Crystal record: VNiSi (P63/mmc)

This crystal was modelled from TiNiSi (P63mc) by replacing Ti by V.

We optimised the atoms and lattice with plane-wave PBEsol in our DFT code, keeping the symmetry. For comparison we relaxed it with the hybrid HSE06 (our DFT code).

Computing times, on virtual CPUs of a shared AMD EPYC server
Method | k-points | One run
PBEsol (our DFT code) | 11×11×6 | 18 s on 1 CPU
r2SCAN (our DFT code) | 11×11×6 | 18 s on 1 CPU
HSE06 (our DFT code) | 9×9×5 | 24 s on 4 CPUs
One run is the wall time to compute the 6-atom cell from scratch, at fixed geometry with those k-points, plus any analysis of its bands, orbitals and charges, which differs between methods.

The properties listed below are for a state with no moment on Ni. The plasma energy is the unscreened one, from the bands' slopes on the Fermi surface, which was sampled on a fine grid of its own, and not on the k-mesh. It is not the plasmon's energy, which is shifted by transitions between bands. Among metals that have been measured, Drude fits to optical data mostly come within 10% of such values for simple and noble metals. They are up to about 40% lower for transition metals and their compounds, and lower still for strongly correlated ones. The mean over directions is a root mean square. The product ρλ of resistivity and mean free path follows from the Fermi surface alone, which was sampled on a fine grid of its own, and not on the k-mesh. It assumes one mean free path λ for all electrons, and gives neither ρ nor λ by itself. The smaller it is, the less resistivity a thin film's or wire's surfaces add. As a guide to real films it is rough: among metals that have been measured, fits to resistivity against thickness match it for some, and are larger for most, at times tenfold. The mean over directions is a harmonic one. HSE06 tends to make a metal's bands too wide and its moments too large, so a GGA is often nearer to measurement.

The crystal is hexagonal (P63/mmc). Its primitive cell in extended XYZ format, in Å:
6
Lattice="3.955 0 0 -1.9775 3.4252 0 0 0 5.1863" pbc="T T T"
Si 0 2.283 3.792
Si 1.978 1.142 1.198
V 0 0 5.088
V 0 0 2.495
Ni 0 2.283 1.198
Ni 1.978 1.142 3.792

Property | PBEsol | HSE06
Formation energy (eV/atom) | −0.562 | −0.532
Volume per atom (Å³) | 11.71 | 11.70
Drude plasma energy (mean over directions), in eV | 2.98 | n/a
Resistivity times mean free path, ρλ (mean over directions), in 10⁻¹⁶ Ω m² | 12.2 | n/a

It has no band gap in PBEsol, and the states at the Fermi level are mainly V d and Ni d. It has none in HSE06 either.

A sample of this composition has been made, with a cell that fits Pnma (Landrum et al., 1998).

At 0 K, PBEsol finds an imaginary vibration in a supercell of 192 atoms, which may only come from too few k-points, though PBEsol in the program VASP finds no imaginary vibration at the zone centre.